Relaxed structures: Al5Sb3Se3

In Al5Sb3Se3, a fraction x of the Al atoms was replaced by Ga. Every composition used one cell of 11 atoms with 5 of these sites, and the atoms and the lattice relaxed.

Al5Sb3Se3 (Pmm2), relaxed in r2SCAN (VASP):
{"group": "Pmm2", "cell": {"a": 4.169, "b": 12.473, "c": 6.024}, "sites": [["Al", "1a", 0, 0, 0.0003], ["Al", "2g", 0, 0.3489, 0.0471], ["Al", "2h", 0.5, 0.1808, 0.5041], ["Sb", "1c", 0.5, 0, 0.2676], ["Sb", "2g", 0, 0.1819, 0.7701], ["Se", "1b", 0, 0.5, 0.8223], ["Se", "2h", 0.5, 0.3429, 0.2813]]}

Al4GaSb3Se3 (Pmm2), relaxed in PBEsol (VASP):
{"group": "Pmm2", "cell": {"a": 4.148, "b": 12.391, "c": 5.976}, "sites": [["Al", "2g", 0, 0.3499, 0.048], ["Al", "2h", 0.5, 0.1814, 0.5027], ["Ga", "1a", 0, 0, 0.9993], ["Sb", "1c", 0.5, 0, 0.2643], ["Sb", "2g", 0, 0.1813, 0.7716], ["Se", "1b", 0, 0.5, 0.8131], ["Se", "2h", 0.5, 0.3477, 0.2869]]}

Al2Ga3Sb3Se3 (Pmm2), relaxed in PBEsol (VASP):
{"group": "Pmm2", "cell": {"a": 4.162, "b": 12.369, "c": 5.959}, "sites": [["Al", "2h", 0.5, 0.1841, 0.502], ["Ga", "1a", 0, 0, 0.0045], ["Ga", "2g", 0, 0.3476, 0.0433], ["Sb", "1c", 0.5, 0, 0.2688], ["Sb", "2g", 0, 0.18, 0.7711], ["Se", "1b", 0, 0.5, 0.8085], ["Se", "2h", 0.5, 0.3503, 0.2903]]}

AlGa4Sb3Se3 (Pmm2), relaxed in PBEsol (VASP):
{"group": "Pmm2", "cell": {"a": 4.152, "b": 12.398, "c": 5.961}, "sites": [["Al", "1a", 0, 0, 0.0017], ["Ga", "2g", 0, 0.3485, 0.0438], ["Ga", "2h", 0.5, 0.1815, 0.5051], ["Sb", "1c", 0.5, 0, 0.2705], ["Sb", "2g", 0, 0.1818, 0.7691], ["Se", "1b", 0, 0.5, 0.8083], ["Se", "2h", 0.5, 0.3487, 0.2894]]}

Ga5Sb3Se3 (Pmm2), relaxed in PBEsol (VASP):
{"group": "Pmm2", "cell": {"a": 4.144, "b": 12.358, "c": 5.941}, "sites": [["Ga", "1a", 0, 0, 0.0012], ["Ga", "2g", 0, 0.3485, 0.0444], ["Ga", "2h", 0.5, 0.1807, 0.5048], ["Sb", "1c", 0.5, 0, 0.2666], ["Sb", "2g", 0, 0.1805, 0.7702], ["Se", "1b", 0, 0.5, 0.8063], ["Se", "2h", 0.5, 0.3494, 0.2912]]}
